Crystal record: FeZn2Ga6 (P-62m)

This crystal was modelled from FeZn2Al6 (P-62m) by replacing Al by Ga.

Structure relaxed by r2SCAN in the program VASP. Relaxed separately: PBEsol (VASP) and the machine-learned potential PET-OMat-S.

Computing times, on virtual CPUs of a shared Intel Xeon server
Method | k-points | One run
r2SCAN (VASP) | 5×5×10 | not given
r2SCAN (GPAW) | 5×5×10 | 4.9 min on 4 CPUs
PBEsol (VASP) | 5×5×10 | not given
MS-B86bl (VASP) | 5×5×10 | not given
MS2 (VASP) | 5×5×10 | not given
PET-OMat-S | n/a | under 1 s on 1 CPU
One run is the wall time to compute the 9-atom cell from scratch, at fixed geometry with those k-points, plus any analysis of its bands, orbitals and charges, which differs between methods.

A machine-learned potential finds that this structure, once disturbed, distorts and gains at least 20 meV per atom. The properties listed below are for a state with no moment on Fe. The density of states is a broadened average over interpolated bands, and can be 20% or more from the value at the Fermi level itself.

The crystal is hexagonal (P-62m). Its primitive cell in POSCAR format:
FeZn2Ga6
1.0
-3.5123 6.0835 0
-3.5123 -6.0835 0
0 0 3.2659
Ga Fe Zn
6 1 2
Direct
0.3613 0 0
0.6387 0.6387 0
0 0.3613 0
0.7364 0 0.5
0.2636 0.2636 0.5
0 0.7364 0.5
0 0 0
0.3333 0.6667 0.5
0.6667 0.3333 0.5

Method | Formation energy (eV/atom) | Volume per atom (Å³) | Density of states within 0.4 eV of E_F (states/eV per atom)
r2SCAN | 0.130 | 15.51 | 0.52
PBEsol | −0.002 | 15.33 | 0.55
PET-OMat-S | 0.001 | 16.36 | n/a

It has no band gap in r2SCAN, and the states at the Fermi level are mainly Fe d and Ga p. LDA in the program GPAW has no result, as it didn't converge within the allowed steps.

At 0 K, PET-OMat-S finds almost no stiffness against one strain. In r2SCAN it is unstable against its elements.